Relaxed structures from a DFT study of Al on Zr's site in ZrO2 (P42/nmc)

They can include metastable forms and reference structures, such as a clean host or a free molecule. Learned potentials proposed many of the starting structures, and made any amorphous part.

A periodic cell (AlO40Zr19, charge +3), relaxed in DD-RSH-CAM:
60
Lattice="3.6008 7.2017 -5.2272 3.6008 7.2017 5.2272 7.2017 -3.6008 -5.2272" pbc="T T T"
O 9.87 2.755 -8.147
O 8.048 4.558 -7.622
Zr 9.917 4.479 -6.703
Zr 6.291 4.479 -6.523
O 6.122 6.311 -5.592
O 10.223 2.822 -5.532
O 13.49 10.043 -5.55
O 6.142 2.669 -5.43
O 10.042 6.162 -5.393
O 8.268 0.98 -4.967
O 8.044 4.454 -5.027
O 8.144 8.003 -4.969
O 11.986 7.992 -4.982
Zr 8.119 6.21 -3.952
Zr 4.415 6.395 -4.029
Zr 11.694 9.852 -3.984
Zr 8.122 2.722 -3.881
Zr 8.024 9.797 -3.902
Zr 8.196 -0.767 -3.846
Zr 4.585 2.919 -3.723
Zr 11.636 6.445 -3.684
O 9.948 2.606 -2.958
O 6.291 6.2 -3.049
O 9.853 9.845 -2.88
O 6.34 -0.965 -2.83
O 2.715 2.802 -2.822
O 6.369 2.841 -2.842
O 9.824 6.447 -2.791
O 6.323 10.166 -2.837
O 4.591 0.937 -2.361
O 8.036 0.967 -2.36
O 8.189 4.525 -2.362
O 8.197 11.835 -2.401
O 4.522 4.512 -2.317
O 4.639 7.997 -2.301
O 7.896 8.089 -2.3
O 11.68 8.146 -2.336
Al 6.27 7.474 -1.752
Zr 6.332 11.931 -1.466
Zr 2.701 0.906 -1.399
Zr 9.794 8.216 -1.431
Zr 6.312 0.755 -1.253
Zr 6.377 4.378 -1.277
Zr 2.743 4.494 -1.255
Zr 9.88 4.72 -1.189
O 6.268 6.246 -0.429
O 6.452 2.557 -0.256
O 2.738 2.653 -0.227
O 9.61 6.573 -0.187
O 6.292 8.709 -0.241
O 7.835 11.656 0.213
O 0.736 1.063 0.328
O 4.578 4.372 0.254
O 8.06 4.505 0.278
O 7.472 8.379 0.439
O 5.162 8.34 0.488
Zr 4.588 6.146 1.225
Zr 8.088 6.252 1.353
O 6.311 6.451 2.283
O 4.422 8.271 2.931

A periodic cell (AlO40Zr19, charge +2, net moment 1 μB), relaxed in DD-RSH-CAM:
60
Lattice="3.6008 7.2017 -5.2272 3.6008 7.2017 5.2272 7.2017 -3.6008 -5.2272" pbc="T T T"
O 9.842 2.718 -8.143
O 8.05 4.485 -7.637
Zr 9.877 4.483 -6.681
Zr 6.324 4.449 -6.552
O 6.217 6.233 -5.58
O 10.265 2.829 -5.541
O 13.507 10.014 -5.521
O 6.327 2.755 -5.438
O 10.043 6.199 -5.4
O 8.161 4.464 -5.036
O 8.337 0.98 -4.884
O 8.153 8.02 -4.904
O 11.898 8.064 -4.928
Zr 8.081 6.203 -3.971
Zr 4.396 6.273 -3.99
Zr 11.639 9.947 -3.958
Zr 8.152 -0.849 -3.924
Zr 8.083 2.716 -3.869
Zr 8.011 9.806 -3.887
Zr 4.568 2.734 -3.781
Zr 11.574 6.548 -3.615
O 6.282 6.215 -3.008
O 9.937 2.625 -2.924
O 2.701 2.76 -2.89
O 9.824 9.817 -2.853
O 6.286 10.18 -2.877
O 6.325 -0.949 -2.83
O 6.321 2.817 -2.836
O 9.741 6.474 -2.769
O 8.155 4.5 -2.371
O 4.576 7.997 -2.35
O 8.198 11.846 -2.403
O 4.541 0.942 -2.256
O 8.019 0.991 -2.309
O 4.494 4.531 -2.349
O 7.831 8.153 -2.264
O 11.654 8.115 -2.23
Al 6.217 7.551 -1.736
Zr 6.31 11.901 -1.465
Zr 2.635 0.879 -1.352
Zr 6.319 4.441 -1.302
Zr 2.722 4.512 -1.265
Zr 9.647 8.178 -1.283
Zr 6.304 0.809 -1.218
Zr 9.89 4.624 -1.244
O 6.206 6.326 -0.426
O 5.933 8.932 -0.398
O 2.743 2.658 -0.27
O 6.427 2.63 -0.25
O 9.947 6.387 -0.208
O 7.798 11.559 0.207
O 0.924 0.927 0.273
O 4.578 4.385 0.255
O 8.061 4.576 0.26
O 8.257 8.183 0.379
O 5.038 8.464 0.4
Zr 4.574 6.139 1.24
Zr 8.145 6.392 1.306
O 6.329 6.49 2.236
O 4.41 8.251 2.864

A periodic cell (AlO40Zr19, charge +1), relaxed in DD-RSH-CAM:
60
Lattice="3.6008 7.2017 -5.2272 3.6008 7.2017 5.2272 7.2017 -3.6008 -5.2272" pbc="T T T"
O 9.976 2.9 -8.121
O 7.994 4.461 -7.606
Zr 6.225 4.504 -6.564
Zr 9.726 4.529 -6.505
O 6.298 2.737 -5.561
O 6.264 6.291 -5.57
O 9.913 2.695 -5.496
O 9.928 6.348 -5.514
O 13.541 9.863 -5.542
O 8.052 0.977 -5.044
O 4.476 4.454 -5.043
O 8.153 4.541 -4.991
O 11.805 8.086 -5.001
O 8.037 8.125 -4.933
Zr 8.063 -0.778 -4.053
Zr 4.481 6.189 -4.034
Zr 4.486 2.704 -3.949
Zr 8.075 2.733 -3.94
Zr 8.032 6.344 -3.892
Zr 11.671 6.407 -3.882
Zr 8.016 9.892 -3.913
Zr 11.708 9.917 -3.949
O 6.229 6.13 -2.986
O 9.854 9.791 -2.954
O 6.216 10.083 -2.996
O 6.38 -1.18 -2.919
O 2.691 2.623 -2.939
O 9.869 2.666 -2.911
O 6.287 2.767 -2.937
O 9.87 6.488 -2.933
O 8.008 0.908 -2.398
O 4.436 4.478 -2.396
O 8.14 4.545 -2.358
O 11.765 8.142 -2.418
O 8.084 11.703 -2.408
O 4.538 0.822 -2.326
O 7.928 8.108 -2.253
Zr 2.687 0.91 -1.353
Zr 6.292 4.581 -1.378
Zr 9.865 8.125 -1.377
Zr 6.237 11.566 -1.364
Zr 6.299 0.951 -1.288
Zr 2.709 4.54 -1.326
Zr 9.874 4.451 -1.277
O 4.73 8.072 -1.132
Al 6.703 8.071 -0.923
O 2.664 2.74 -0.348
O 6.387 2.714 -0.321
O 9.964 6.299 -0.338
O 6.482 6.356 -0.313
O 6.444 9.785 -0.327
O 4.558 4.497 0.22
O 8.168 4.484 0.263
O 4.502 8.094 0.283
O 8.198 8.076 0.304
O 0.963 0.897 0.442
Zr 4.451 6.183 1.34
Zr 8.101 6.246 1.303
O 6.27 6.32 2.288
O 4.442 8.127 2.888

A periodic cell (AlO40Zr19, net moment 1 μB), relaxed in DD-RSH-CAM:
60
Lattice="3.6008 7.2017 -5.2272 3.6008 7.2017 5.2272 7.2017 -3.6008 -5.2272" pbc="T T T"
O 9.949 2.838 -8.125
O 8.047 4.464 -7.573
Zr 6.285 4.497 -6.561
Zr 9.856 4.528 -6.477
O 6.294 2.736 -5.557
O 6.27 6.282 -5.565
O 9.868 2.67 -5.519
O 9.866 6.38 -5.528
O 13.526 9.88 -5.52
O 8.033 0.95 -5.002
O 4.424 4.439 -5.011
O 8.179 4.531 -4.965
O 11.795 8.073 -4.98
O 8.022 8.14 -4.928
O 4.594 8.091 -4.673
Zr 8.09 -0.791 -3.983
Zr 4.491 6.178 -3.975
Zr 4.49 2.668 -3.948
Zr 8.099 2.733 -3.931
Zr 8.067 6.339 -3.916
Zr 11.671 6.323 -3.918
Zr 8.064 9.944 -3.936
Zr 11.715 9.896 -3.93
O 2.682 2.615 -2.953
O 6.278 6.044 -3.007
O 6.279 10.158 -3.008
O 6.353 -1.102 -2.908
O 9.892 2.659 -2.913
O 6.288 2.754 -2.938
O 9.871 6.441 -2.921
O 9.866 9.803 -2.94
O 8.036 0.911 -2.366
O 4.43 4.477 -2.37
O 11.732 8.151 -2.379
O 8.134 11.711 -2.365
O 4.538 0.869 -2.326
O 8.142 4.494 -2.331
O 7.93 8.091 -2.26
O 4.808 8.084 -1.794
Zr 6.282 4.596 -1.356
Zr 2.715 0.909 -1.317
Zr 6.305 0.964 -1.299
Zr 9.864 4.449 -1.274
Zr 2.669 4.531 -1.336
Zr 9.843 8.104 -1.349
Zr 6.289 11.578 -1.348
Al 6.575 8.078 -1.065
O 2.669 2.746 -0.344
O 6.348 2.713 -0.309
O 9.957 6.268 -0.315
O 6.388 6.421 -0.34
O 6.375 9.732 -0.348
O 4.585 4.539 0.239
O 8.102 4.498 0.277
O 8.236 8.07 0.301
O 4.274 8.109 0.384
Zr 4.482 6.286 1.314
Zr 8.126 6.269 1.305
O 6.304 6.355 2.277
O 4.467 8.11 3.005

A periodic cell (AlO40Zr19, charge -1), relaxed in DD-RSH-CAM:
60
Lattice="3.6008 7.2017 -5.2272 3.6008 7.2017 5.2272 7.2017 -3.6008 -5.2272" pbc="T T T"
O 9.933 2.786 -8.139
O 8.107 4.464 -7.556
Zr 6.358 4.491 -6.557
Zr 10.018 4.505 -6.53
O 6.298 6.281 -5.561
O 6.32 2.743 -5.539
O 9.89 2.656 -5.54
O 9.884 6.352 -5.545
O 13.467 9.896 -5.514
O 8.057 0.896 -4.933
O 4.373 4.459 -4.932
O 8.152 4.502 -4.933
O 8.05 8.121 -4.888
O 11.79 8.07 -4.933
Zr 8.121 -0.894 -3.931
Zr 4.512 2.683 -3.916
Zr 8.104 2.698 -3.922
Zr 4.509 6.26 -3.92
Zr 8.087 6.291 -3.93
Zr 11.663 6.293 -3.923
Zr 8.097 9.941 -3.922
Zr 11.704 9.899 -3.922
O 2.681 2.644 -2.957
O 6.298 6.01 -3.012
O 6.309 10.189 -3.011
O 6.346 -1.03 -2.913
O 6.3 2.75 -2.911
O 9.908 2.652 -2.911
O 9.863 6.432 -2.912
O 9.874 9.815 -2.911
O 4.523 0.892 -2.284
O 8.061 0.92 -2.304
O 4.448 4.477 -2.299
O 8.15 4.484 -2.305
O 11.702 8.14 -2.329
O 8.159 11.723 -2.3
O 4.716 8.093 -2.223
O 7.891 8.103 -2.221
Zr 2.704 0.899 -1.309
Zr 6.311 0.951 -1.286
Zr 9.898 4.445 -1.285
Zr 2.648 4.507 -1.329
Zr 6.297 4.611 -1.316
Al 6.303 8.099 -1.307
Zr 9.79 8.095 -1.302
Zr 6.311 11.588 -1.317
O 6.309 6.51 -0.396
O 6.301 9.688 -0.397
O 2.71 2.717 -0.334
O 6.345 2.702 -0.288
O 9.927 6.246 -0.318
O 0.954 0.877 0.338
O 4.633 4.54 0.295
O 8.019 4.529 0.295
O 4.219 8.107 0.391
O 8.389 8.094 0.393
Zr 4.493 6.315 1.309
Zr 8.145 6.306 1.305
O 6.323 6.357 2.27
O 4.484 8.109 2.942
